Relaxed structures: SrCaPb2TeS3

In SrCaPb2TeS3, a fraction x of the S atoms was replaced by Se. Every composition used one cell of 8 atoms with 3 of these sites, and the atoms and the lattice relaxed.

SrCaPb2TeS3 (Pm), relaxed in HSE06 (our DFT code):
{"group": "Pm", "cell": {"a": 7.462, "b": 4.296, "c": 7.563, "beta": 108.74}, "sites": [["Ca", "1b", 0.494, 0.5, 0.0141], ["Pb", "1a", 0.4968, 0, 0.4636], ["Pb", "1b", 0.0306, 0.5, 0.5277], ["S", "1a", 0.2465, 0, 0.7617], ["S", "1a", 0.7242, 0, 0.23], ["S", "1b", 0.2549, 0.5, 0.2337], ["Sr", "1a", 0.0122, 0, 0.0254], ["Te", "1b", 0.7407, 0.5, 0.7438]]}

SrCaPb2TeS3 (Pm), relaxed in r2SCAN-L (VASP):
{"group": "Pm", "cell": {"a": 7.431, "b": 4.296, "c": 7.539, "beta": 108.83}, "sites": [["Ca", "1b", 0.4938, 0.5, 0.0132], ["Pb", "1a", 0.4928, 0, 0.4674], ["Pb", "1b", 0.0264, 0.5, 0.5207], ["S", "1a", 0.2516, 0, 0.7642], ["S", "1a", 0.7279, 0, 0.2323], ["S", "1b", 0.2542, 0.5, 0.2325], ["Sr", "1a", 0.0129, 0, 0.0239], ["Te", "1b", 0.7404, 0.5, 0.7457]]}

SrCaPb2TeS3 (Pm), relaxed in LDA (SIESTA):
{"group": "Pm", "cell": {"a": 7.288, "b": 4.228, "c": 7.358, "beta": 109.04}, "sites": [["Ca", "1b", 0.493, 0.5, 0.0117], ["Pb", "1a", 0.4844, 0, 0.4807], ["Pb", "1b", 0.0111, 0.5, 0.5004], ["S", "1a", 0.2595, 0, 0.7638], ["S", "1a", 0.7384, 0, 0.2389], ["S", "1b", 0.2544, 0.5, 0.2348], ["Sr", "1a", 0.0174, 0, 0.0207], ["Te", "1b", 0.7419, 0.5, 0.7491]]}

SrCaPb2TeSeS2 (Pm), relaxed in PBEsol (our DFT code):
{"group": "Pm", "cell": {"a": 7.413, "b": 4.29, "c": 7.483, "beta": 109.05}, "sites": [["Ca", "1b", 0.5013, 0.5, 0.0217], ["Pb", "1a", 0.4894, 0, 0.4762], ["Pb", "1b", 0.0079, 0.5, 0.5008], ["S", "1a", 0.7346, 0, 0.2357], ["S", "1b", 0.2554, 0.5, 0.2359], ["Se", "1a", 0.2553, 0, 0.7556], ["Sr", "1a", 0.0141, 0, 0.027], ["Te", "1b", 0.7419, 0.5, 0.7471]]}

SrCaPb2TeSeS2 (Pm), relaxed in r2SCAN (our DFT code):
{"group": "Pm", "cell": {"a": 7.512, "b": 4.344, "c": 7.585, "beta": 108.99}, "sites": [["Ca", "1b", 0.5012, 0.5, 0.0216], ["Pb", "1a", 0.4928, 0, 0.472], ["Pb", "1b", 0.0134, 0.5, 0.5093], ["S", "1a", 0.7295, 0, 0.2328], ["S", "1b", 0.2561, 0.5, 0.2344], ["Se", "1a", 0.2525, 0, 0.7556], ["Sr", "1a", 0.0127, 0, 0.0285], ["Te", "1b", 0.7419, 0.5, 0.7458]]}

SrCaPb2TeSeS2 (Pm), relaxed in r2SCAN-L (VASP):
{"group": "Pm", "cell": {"a": 7.494, "b": 4.336, "c": 7.578, "beta": 108.98}, "sites": [["Ca", "1b", 0.5016, 0.5, 0.0219], ["Pb", "1a", 0.4913, 0, 0.4725], ["Pb", "1b", 0.0121, 0.5, 0.5071], ["S", "1a", 0.7305, 0, 0.2326], ["S", "1b", 0.2555, 0.5, 0.2336], ["Se", "1a", 0.2545, 0, 0.7577], ["Sr", "1a", 0.0127, 0, 0.0274], ["Te", "1b", 0.7417, 0.5, 0.7472]]}

SrCaPb2TeSeS2 (Pm), relaxed in LDA (SIESTA):
{"group": "Pm", "cell": {"a": 7.353, "b": 4.259, "c": 7.416, "beta": 109.12}, "sites": [["Ca", "1b", 0.5005, 0.5, 0.0206], ["Pb", "1a", 0.4879, 0, 0.4783], ["Pb", "1b", 0.0049, 0.5, 0.4956], ["S", "1a", 0.7366, 0, 0.236], ["S", "1b", 0.2548, 0.5, 0.2357], ["Se", "1a", 0.2587, 0, 0.759], ["Sr", "1a", 0.0146, 0, 0.0254], ["Te", "1b", 0.742, 0.5, 0.7494]]}

SrCaPb2TeSe2S (Pm), relaxed in PBEsol (our DFT code):
{"group": "Pm", "cell": {"a": 7.486, "b": 4.322, "c": 7.545, "beta": 109.28}, "sites": [["Ca", "1b", 0.4911, 0.5, 0.0117], ["Pb", "1a", 0.4847, 0, 0.482], ["Pb", "1b", 0.0063, 0.5, 0.5002], ["S", "1b", 0.2561, 0.5, 0.2354], ["Se", "1a", 0.2583, 0, 0.7588], ["Se", "1a", 0.7403, 0, 0.2421], ["Sr", "1a", 0.0205, 0, 0.0226], ["Te", "1b", 0.7427, 0.5, 0.7472]]}

SrCaPb2TeSe2S (Pm), relaxed in r2SCAN (our DFT code):
{"group": "Pm", "cell": {"a": 7.582, "b": 4.376, "c": 7.642, "beta": 109.33}, "sites": [["Ca", "1b", 0.4911, 0.5, 0.0116], ["Pb", "1a", 0.4856, 0, 0.4809], ["Pb", "1b", 0.0062, 0.5, 0.5034], ["S", "1b", 0.2572, 0.5, 0.2339], ["Se", "1a", 0.2573, 0, 0.7589], ["Se", "1a", 0.7393, 0, 0.2417], ["Sr", "1a", 0.0205, 0, 0.0232], ["Te", "1b", 0.7429, 0.5, 0.7463]]}

SrCaPb2TeSe2S (Pm), relaxed in r2SCAN-L (VASP):
{"group": "Pm", "cell": {"a": 7.57, "b": 4.369, "c": 7.639, "beta": 109.3}, "sites": [["Ca", "1b", 0.491, 0.5, 0.0116], ["Pb", "1a", 0.485, 0, 0.4807], ["Pb", "1b", 0.0068, 0.5, 0.503], ["S", "1b", 0.2567, 0.5, 0.2331], ["Se", "1a", 0.2586, 0, 0.7609], ["Se", "1a", 0.7389, 0, 0.2406], ["Sr", "1a", 0.0202, 0, 0.0226], ["Te", "1b", 0.7429, 0.5, 0.7475]]}

SrCaPb2TeSe3 (Pm), relaxed in PBEsol (our DFT code):
{"group": "Pm", "cell": {"a": 7.55, "b": 4.369, "c": 7.604, "beta": 109.11}, "sites": [["Ca", "1b", 0.4951, 0.5, 0.0075], ["Pb", "1a", 0.4905, 0, 0.4883], ["Pb", "1b", 0.0054, 0.5, 0.4999], ["Se", "1a", 0.258, 0, 0.7582], ["Se", "1a", 0.7408, 0, 0.2422], ["Se", "1b", 0.2553, 0.5, 0.2416], ["Sr", "1a", 0.0121, 0, 0.0138], ["Te", "1b", 0.7428, 0.5, 0.7484]]}

SrCaPb2TeSe3 (Pm), relaxed in r2SCAN (our DFT code):
{"group": "Pm", "cell": {"a": 7.647, "b": 4.425, "c": 7.696, "beta": 109.13}, "sites": [["Ca", "1b", 0.495, 0.5, 0.0077], ["Pb", "1a", 0.4915, 0, 0.4871], ["Pb", "1b", 0.0065, 0.5, 0.5024], ["Se", "1a", 0.2571, 0, 0.7584], ["Se", "1a", 0.7396, 0, 0.2415], ["Se", "1b", 0.2555, 0.5, 0.2409], ["Sr", "1a", 0.0119, 0, 0.0143], ["Te", "1b", 0.7428, 0.5, 0.7476]]}

SrCaPb2TeSe3 (Pm), relaxed in r2SCAN-L (VASP):
{"group": "Pm", "cell": {"a": 7.64, "b": 4.421, "c": 7.695, "beta": 109.1}, "sites": [["Ca", "1b", 0.4958, 0.5, 0.0083], ["Pb", "1a", 0.4912, 0, 0.4867], ["Pb", "1b", 0.0072, 0.5, 0.5028], ["Se", "1a", 0.2582, 0, 0.7602], ["Se", "1a", 0.739, 0, 0.2402], ["Se", "1b", 0.2549, 0.5, 0.2395], ["Sr", "1a", 0.0113, 0, 0.0136], ["Te", "1b", 0.7426, 0.5, 0.7487]]}

SrCaPb2TeSe3 (Pm), relaxed in LDA (SIESTA):
{"group": "Pm", "cell": {"a": 7.491, "b": 4.335, "c": 7.545, "beta": 109.11}, "sites": [["Ca", "1b", 0.495, 0.5, 0.0075], ["Pb", "1a", 0.4905, 0, 0.4892], ["Pb", "1b", 0.005, 0.5, 0.4988], ["Se", "1a", 0.2601, 0, 0.7603], ["Se", "1a", 0.7403, 0, 0.2401], ["Se", "1b", 0.2545, 0.5, 0.2404], ["Sr", "1a", 0.0121, 0, 0.0129], ["Te", "1b", 0.7426, 0.5, 0.7508]]}
